Relaxed structures: Li4AgAu3S4

In Li4AgAu3S4, every S atom was replaced by O, Se or Te. Each began in the structure of Li4AgAu3S4, and the atoms and the lattice relaxed within its symmetry.

Li4AgAu3S4 (C2/m), relaxed in PBEsol:
{"group": "C2/m", "cell": {"a": 12.44, "b": 6.697, "c": 6.046, "beta": 117.76}, "sites": [["Ag", "2c", 0, 0, 0.5], ["Au", "2a", 0, 0, 0], ["Au", "2b", 0, 0.5, 0], ["Au", "2d", 0, 0.5, 0.5], ["Li", "8j", 0.249, 0.2443, 0.2462], ["S", "4i", 0.1594, 0.5, 0.4042], ["S", "4i", 0.162, 0, 0.9112]]}

Li4AgAu3S4 (C2/m), relaxed in HSE06:
{"group": "C2/m", "cell": {"a": 12.668, "b": 6.798, "c": 6.078, "beta": 117.26}, "sites": [["Ag", "2c", 0, 0, 0.5], ["Au", "2a", 0, 0, 0], ["Au", "2b", 0, 0.5, 0], ["Au", "2d", 0, 0.5, 0.5], ["Li", "8j", 0.249, 0.2452, 0.2454], ["S", "4i", 0.1573, 0.5, 0.4022], ["S", "4i", 0.1612, 0, 0.9132]]}

Li4AgAu3O4 (C2/m), relaxed in r2SCAN:
{"group": "C2/m", "cell": {"a": 10.836, "b": 5.681, "c": 5.395, "beta": 115.22}, "sites": [["Ag", "2c", 0, 0, 0.5], ["Au", "2a", 0, 0, 0], ["Au", "2b", 0, 0.5, 0], ["Au", "2d", 0, 0.5, 0.5], ["Li", "8j", 0.2477, 0.2506, 0.238], ["O", "4i", 0.1672, 0.5, 0.4103], ["O", "4i", 0.1741, 0, 0.9337]]}

Li4AgAu3O4 (C2/m), relaxed in HSE06:
{"group": "C2/m", "cell": {"a": 10.797, "b": 5.758, "c": 5.432, "beta": 115.01}, "sites": [["Ag", "2c", 0, 0, 0.5], ["Au", "2a", 0, 0, 0], ["Au", "2b", 0, 0.5, 0], ["Au", "2d", 0, 0.5, 0.5], ["Li", "8j", 0.2461, 0.2544, 0.2317], ["O", "4i", 0.1621, 0.5, 0.3978], ["O", "4i", 0.1733, 0, 0.9345]]}

Li4AgAu3Se4 (C2/m), relaxed in r2SCAN (doubtful: it relaxed to a cell whose proportions differ from the given one's by over 8%):
{"group": "C2/m", "cell": {"a": 13.261, "b": 7.071, "c": 6.267, "beta": 116.76}, "sites": [["Ag", "2c", 0, 0, 0.5], ["Au", "2a", 0, 0, 0], ["Au", "2b", 0, 0.5, 0], ["Au", "2d", 0, 0.5, 0.5], ["Li", "8j", 0.25, 0.2435, 0.247], ["Se", "4i", 0.1584, 0.5, 0.4023], ["Se", "4i", 0.1616, 0, 0.9115]]}

Li4AgAu3Se4 (C2/m), relaxed in HSE06 (doubtful: it relaxed to a cell whose proportions differ from the given one's by over 8%):
{"group": "C2/m", "cell": {"a": 13.17, "b": 7.217, "c": 6.296, "beta": 117.13}, "sites": [["Ag", "2c", 0, 0, 0.5], ["Au", "2a", 0, 0, 0], ["Au", "2b", 0, 0.5, 0], ["Au", "2d", 0, 0.5, 0.5], ["Li", "8j", 0.2492, 0.244, 0.246], ["Se", "4i", 0.1595, 0.5, 0.4036], ["Se", "4i", 0.1628, 0, 0.9133]]}

Li4AgAu3Te4 (C2/m), unstable to distortion according to a learned potential, relaxed in r2SCAN (doubtful: it relaxed to a cell whose proportions differ from the given one's by over 8%):
{"group": "C2/m", "cell": {"a": 12.783, "b": 8.193, "c": 7.422, "beta": 123.95}, "sites": [["Ag", "2d", 0, 0.5, 0.5], ["Au", "2a", 0, 0, 0], ["Au", "2b", 0, 0.5, 0], ["Au", "2c", 0, 0, 0.5], ["Li", "8j", 0.2388, 0.2568, 0.2354], ["Te", "4i", 0.1707, 0, 0.4153], ["Te", "4i", 0.1739, 0.5, 0.9207]]}

Li4AgAu3Se4 (C2/m), held on the lattice of Li4AgAu3S4, relaxed in PBEsol:
{"group": "C2/m", "cell": {"a": 12.439, "b": 6.697, "c": 6.046, "beta": 117.76}, "sites": [["Ag", "2c", 0, 0, 0.5], ["Au", "2a", 0, 0, 0], ["Au", "2b", 0, 0.5, 0], ["Au", "2d", 0, 0.5, 0.5], ["Li", "8j", 0.2495, 0.2417, 0.2477], ["Se", "4i", 0.1693, 0.5, 0.4128], ["Se", "4i", 0.1705, 0, 0.9159]]}

Li4AgAu3Se4 (C2/m), held on the lattice of Li4AgAu3S4, relaxed in r2SCAN:
{"group": "C2/m", "cell": {"a": 12.718, "b": 6.691, "c": 6.062, "beta": 117.06}, "sites": [["Ag", "2c", 0, 0, 0.5], ["Au", "2a", 0, 0, 0], ["Au", "2b", 0, 0.5, 0], ["Au", "2d", 0, 0.5, 0.5], ["Li", "8j", 0.2493, 0.2577, 0.7512], ["Se", "4i", 0.1657, 0.5, 0.4092], ["Se", "4i", 0.1677, 0, 0.9154]]}

Li4AgAu3Se4 (C2/m), held on the lattice of Li4AgAu3S4, relaxed in HSE06:
{"group": "C2/m", "cell": {"a": 12.666, "b": 6.799, "c": 6.078, "beta": 117.27}, "sites": [["Ag", "2c", 0, 0, 0.5], ["Au", "2a", 0, 0, 0], ["Au", "2b", 0, 0.5, 0], ["Au", "2d", 0, 0.5, 0.5], ["Li", "8j", 0.2496, 0.2572, 0.7516], ["Se", "4i", 0.1665, 0.5, 0.4102], ["Se", "4i", 0.1687, 0, 0.9168]]}
